Relaxed structures: GeTe

In GeTe, every Te atom was replaced by S or Se. Each began in the structure of GeTe, and the atoms and the lattice relaxed within its symmetry.

GeS (Fm-3m), unstable to distortion according to a learned potential, relaxed in r2SCAN+rVV10 (VASP):
{"group": "Fm-3m", "cell": {"a": 5.373}, "sites": [["Ge", "4a", 0, 0, 0], ["S", "4b", 0, 0, 0.5]]}
